Relaxed structures: In3GaSe3S

Biaxial strain was applied to In3GaSe3S in the (0001) plane. Positive strain is tensile. Indices refer to the conventional cell of the ordered crystal (P3m1). The atoms and the rest of the lattice relaxed, so that the only stress is the imposed one.

In3GaSe3S (P3m1), -0.8% biaxial strain in the (0001) plane, relaxed in PBE+D3(BJ) (GPAW):
{"group": "P3m1", "cell": {"a": 3.888, "c": 16.37}, "sites": [["Ga", "1b", "1/3", "2/3", 0.913], ["In", "1a", 0, 0, 0.4214], ["In", "1a", 0, 0, 0.5913], ["In", "1b", "1/3", "2/3", 0.0727], ["S", "1b", "1/3", "2/3", 0.6634], ["Se", "1b", "1/3", "2/3", 0.3384], ["Se", "1c", "2/3", "1/3", 0.1561], ["Se", "1c", "2/3", "1/3", 0.8437]]}

In3GaSe3S (P3m1), -1.6% biaxial strain in the (0001) plane, relaxed in PBE+D3(BJ) (GPAW):
{"group": "P3m1", "cell": {"a": 3.856, "c": 16.459}, "sites": [["Ga", "1b", "1/3", "2/3", 0.9135], ["In", "1a", 0, 0, 0.4218], ["In", "1a", 0, 0, 0.5907], ["In", "1b", "1/3", "2/3", 0.0723], ["S", "1b", "1/3", "2/3", 0.6635], ["Se", "1b", "1/3", "2/3", 0.3383], ["Se", "1c", "2/3", "1/3", 0.1562], ["Se", "1c", "2/3", "1/3", 0.8437]]}

In3GaSe3S (P3m1), -2.4% biaxial strain in the (0001) plane, relaxed in PBE+D3(BJ) (GPAW):
{"group": "P3m1", "cell": {"a": 3.825, "c": 16.545}, "sites": [["Ga", "1b", "1/3", "2/3", 0.914], ["In", "1a", 0, 0, 0.4222], ["In", "1a", 0, 0, 0.5901], ["In", "1b", "1/3", "2/3", 0.0718], ["S", "1b", "1/3", "2/3", 0.6637], ["Se", "1b", "1/3", "2/3", 0.3381], ["Se", "1c", "2/3", "1/3", 0.1564], ["Se", "1c", "2/3", "1/3", 0.8436]]}

In3GaSe3S (P3m1), -2.4% biaxial strain in the (0001) plane, other dimensions held, relaxed in PBE+D3(BJ) (GPAW):
{"group": "P3m1", "cell": {"a": 3.825, "c": 16.271}, "sites": [["Ga", "1b", "1/3", "2/3", 0.9127], ["In", "1a", 0, 0, 0.4213], ["In", "1a", 0, 0, 0.5914], ["In", "1b", "1/3", "2/3", 0.0726], ["S", "1b", "1/3", "2/3", 0.6658], ["Se", "1b", "1/3", "2/3", 0.3361], ["Se", "1c", "2/3", "1/3", 0.1584], ["Se", "1c", "2/3", "1/3", 0.8416]]}
